Relaxed structures: ZrCrN

In ZrCrN, every Zr atom was replaced by Hf or Ta. Each began in the structure of ZrCrN, and the atoms and the lattice relaxed within its symmetry.

ZrCrN (P4/nmm), relaxed in LDA (VASP):
{"group": "P4/nmm", "origin": 2, "cell": {"a": 3.112, "c": 7.231}, "sites": [["Cr", "2c", 0.25, 0.25, 0.4265], ["N", "2c", 0.25, 0.25, 0.1492], ["Zr", "2c", 0.25, 0.25, 0.8345]]}

ZrCrN (P4/nmm), relaxed in OFR2 (VASP):
{"group": "P4/nmm", "origin": 2, "cell": {"a": 3.133, "c": 7.325}, "sites": [["Cr", "2c", 0.25, 0.25, 0.4266], ["N", "2c", 0.25, 0.25, 0.1473], ["Zr", "2c", 0.25, 0.25, 0.8317]]}

ZrCrN (P4/nmm), relaxed in HISS (our DFT code):
{"group": "P4/nmm", "origin": 2, "cell": {"a": 3.106, "c": 7.4}, "sites": [["Cr", "2c", 0.25, 0.25, 0.428], ["N", "2c", 0.25, 0.25, 0.1432], ["Zr", "2c", 0.25, 0.25, 0.8302]]}

HfCrN (P4/nmm), relaxed in OFR2 (VASP):
{"group": "P4/nmm", "origin": 2, "cell": {"a": 3.088, "c": 7.304}, "sites": [["Cr", "2c", 0.25, 0.25, 0.4255], ["Hf", "2c", 0.25, 0.25, 0.8306], ["N", "2c", 0.25, 0.25, 0.1419]]}

HfCrN (P4/nmm), relaxed in SCAN (VASP):
{"group": "P4/nmm", "origin": 2, "cell": {"a": 3.079, "c": 7.342}, "sites": [["Cr", "2c", 0.25, 0.25, 0.4258], ["Hf", "2c", 0.25, 0.25, 0.8299], ["N", "2c", 0.25, 0.25, 0.141]]}

HfCrN (P4/nmm), relaxed in HISS (our DFT code):
{"group": "P4/nmm", "origin": 2, "cell": {"a": 3.08, "c": 7.379}, "sites": [["Cr", "2c", 0.25, 0.25, 0.4274], ["Hf", "2c", 0.25, 0.25, 0.829], ["N", "2c", 0.25, 0.25, 0.1399]]}

TaCrN (P4/nmm), held on the lattice of ZrCrN, relaxed in r2SCAN (our DFT code):
{"group": "P4/nmm", "origin": 2, "cell": {"a": 3.144, "c": 7.374}, "sites": [["Cr", "2c", 0.25, 0.25, 0.4143], ["N", "2c", 0.25, 0.25, 0.1347], ["Ta", "2c", 0.25, 0.25, 0.8222]]}

TaCrN (P4/nmm), held on the lattice of ZrCrN, relaxed in PBEsol (our DFT code):
{"group": "P4/nmm", "origin": 2, "cell": {"a": 3.132, "c": 7.279}, "sites": [["Cr", "2c", 0.25, 0.25, 0.4139], ["N", "2c", 0.25, 0.25, 0.1369], ["Ta", "2c", 0.25, 0.25, 0.8257]]}

TaCrN (P4/nmm), held on the lattice of ZrCrN, relaxed in OFR2 (VASP):
{"group": "P4/nmm", "origin": 2, "cell": {"a": 3.133, "c": 7.324}, "sites": [["Cr", "2c", 0.25, 0.25, 0.4154], ["N", "2c", 0.25, 0.25, 0.135], ["Ta", "2c", 0.25, 0.25, 0.8219]]}

TaCrN (P4/nmm), held on the lattice of ZrCrN, relaxed in SCAN (VASP):
{"group": "P4/nmm", "origin": 2, "cell": {"a": 3.136, "c": 7.371}, "sites": [["Cr", "2c", 0.25, 0.25, 0.4153], ["N", "2c", 0.25, 0.25, 0.1346], ["Ta", "2c", 0.25, 0.25, 0.8206]]}

TaCrN (P4/nmm), held on the lattice of ZrCrN, relaxed in HSE06 (our DFT code):
{"group": "P4/nmm", "origin": 2, "cell": {"a": 3.117, "c": 7.385}, "sites": [["Cr", "2c", 0.25, 0.25, 0.4159], ["N", "2c", 0.25, 0.25, 0.1337], ["Ta", "2c", 0.25, 0.25, 0.8213]]}

TaCrN (P4/nmm), held on the lattice of ZrCrN, relaxed in HISS (our DFT code):
{"group": "P4/nmm", "origin": 2, "cell": {"a": 3.105, "c": 7.402}, "sites": [["Cr", "2c", 0.25, 0.25, 0.4168], ["N", "2c", 0.25, 0.25, 0.131], ["Ta", "2c", 0.25, 0.25, 0.8196]]}
